Relaxed structures: SnPtS4

Sheets with different numbers of (100) layers were taken from layered SnPtS4, stacked as in the bulk. Indices refer to the conventional cell of the ordered crystal (C2/m). On the hexagonal axes of the simpler crystal in which Sn and Pt aren't told apart, (100) is of the type {0001}. Each sheet stands free in vacuum, and its atoms and in-plane lattice relaxed.

A sheet of SnPtS4 (C2/m), 3 layers, relaxed in PBE+D3(BJ) (GPAW):
18
Lattice="6.2454 0 0 0 3.61 0 0 0 26.6191" pbc="T T F"
S 5.018 1.805 6.466
S 2.177 0 6.581
Sn 6.198 0 7.864
Pt 3.078 1.805 7.893
S 4.005 0 9.195
S 1.119 1.805 9.267
S 1.91 0 11.919
S 5.287 1.805 12.001
Pt 6.203 0 13.31
Sn 3.081 1.805 13.31
S 0.874 1.805 14.619
S 4.252 0 14.701
S 2.157 0 17.424
S 5.042 1.805 17.352
Pt 3.084 1.805 18.727
Sn 6.209 0 18.755
S 3.984 0 20.039
S 1.143 1.805 20.153
